Relaxed structures: Ga3AlO6

A uniaxial stress strained Ga3AlO6 along [1-100]. Positive strain is tensile. The atoms and the rest of the lattice relaxed, so that the only stress is the imposed one.

Ga3AlO6 (R3), -2.4% uniaxial strain along [1-100], relaxed in PBEsol (VASP):
10
Lattice="-1.3799 -4.4692 -2.4962 2.8023 -4.4823 -0.0003 -1.3798 -4.4688 2.4953" pbc="T T T"
O -0.105 -7.869 -1.768
O 1.351 -5.594 -0.952
O -1.445 -5.595 -0.718
Ga 0.053 -11.476 -0.007
Ga 0.013 -8.661 -0.01
Al 0.026 -4.697 0.001
Ga -0.008 -1.896 0.01
O 1.573 -7.865 0.757
O -1.387 -7.865 1.012
O 0.143 -5.585 1.669

Ga3AlO6 (R3), -1.2% uniaxial strain along [1-100], relaxed in PBEsol (VASP):
10
Lattice="-1.4038 -4.4578 -2.4854 2.8299 -4.4646 -0.0004 -1.4038 -4.4574 2.4846" pbc="T T T"
O -0.123 -7.844 -1.761
O 1.36 -5.576 -0.948
O -1.473 -5.577 -0.715
Ga 0.027 -11.444 -0.004
Ga 0.007 -8.631 -0.005
Al 0.013 -4.686 0
Ga -0.004 -1.886 0.005
O 1.582 -7.842 0.755
O -1.416 -7.842 1.005
O 0.139 -5.571 1.663

Ga3AlO6 (R3), +1.2% uniaxial strain along [1-100], relaxed in PBEsol (VASP):
10
Lattice="-1.4533 -4.4386 -2.4622 2.8832 -4.4313 0.0006 -1.4533 -4.4392 2.4634" pbc="T T T"
O -0.161 -7.8 -1.743
O 1.376 -5.544 -0.939
O -1.529 -5.544 -0.711
Ga -0.028 -11.39 0.005
Ga -0.008 -8.579 0.006
Al -0.014 -4.666 0
Ga 0.004 -1.87 -0.005
O 1.595 -7.802 0.752
O -1.478 -7.802 0.995
O 0.126 -5.55 1.649

Ga3AlO6 (R3), +2.4% uniaxial strain along [1-100], relaxed in PBEsol (VASP):
10
Lattice="-1.479 -4.4311 -2.4499 2.9089 -4.4158 0.0015 -1.479 -4.4328 2.4529" pbc="T T T"
O -0.182 -7.781 -1.732
O 1.382 -5.53 -0.935
O -1.557 -5.529 -0.71
Ga -0.059 -11.369 0.011
Ga -0.016 -8.557 0.012
Al -0.029 -4.658 -0.001
Ga 0.009 -1.862 -0.01
O 1.599 -7.785 0.753
O -1.51 -7.786 0.991
O 0.118 -5.542 1.642

Ga3AlO6 (R3), +2.4% uniaxial strain along [1-100], other dimensions held, relaxed in PBEsol (VASP):
10
Lattice="-1.4626 -4.4482 -2.474 2.9253 -4.4482 0 -1.4626 -4.4482 2.474" pbc="T T T"
O -0.151 -7.82 -1.75
O 1.403 -5.56 -0.947
O -1.539 -5.554 -0.718
Ga -0.01 -11.424 0.006
Ga 0.009 -8.6 0.007
Al -0.008 -4.68 -0.002
Ga 0.01 -1.872 -0.008
O 1.628 -7.826 0.756
O -1.48 -7.819 1
O 0.137 -5.565 1.656
